Computed properties of Co3In2O2 (R-3m)

This crystal was modelled from Co3In2S2 (R-3m) by replacing S by O.

Structure relaxed by PBEsol in a DFT program. Also run on that structure: r2SCAN.

Computing times, on virtual CPUs of a shared Intel Xeon (Granite Rapids) server
Method | k-points | One run
PBEsol | 9×9×9 | 2.7 min on 2 CPUs
r2SCAN | 9×9×9 | 3.4 min on 2 CPUs
One run is the wall time to compute the 7-atom cell from scratch, at fixed geometry with those k-points, plus any analysis of its bands, orbitals and charges, which differs between methods.

A machine-learned potential finds that this structure, once disturbed, distorts and gains at least 24 meV per atom. The density of states is a broadened average over interpolated bands, and can be 20% or more from the value at the Fermi level itself. The spins were started parallel, and another order may lie lower.

The crystal is trigonal (R-3m). Its primitive cell in JSON:
{"lattice_angstrom": [[2.549, 1.4716, 4.2879], [-2.549, 1.4716, 4.2879], [0.0, -2.9433, 4.2879]], "species": ["O", "O", "Co", "Co", "Co", "In", "In"], "fractional": [[0.7452, 0.7452, 0.7452], [0.2548, 0.2548, 0.2548], [0.0, 0.0, 0.5], [0.5, 0.0, 0.0], [0.0, 0.5, 0.0], [0.5, 0.5, 0.5], [0.0, 0.0, 0.0]]}

Property | Method and value
Formation energy (eV/atom) | PBEsol gives −0.526
Spin moment per atom (μB) | PBEsol gives 0.09, r2SCAN gives 0.12
Volume per atom (Å³) | PBEsol gives 13.79
Density of states at E_F (states/eV per atom) | PBEsol gives 0.82, r2SCAN gives 0.60

It has no band gap in PBEsol, and the states at the Fermi level are mainly Co d.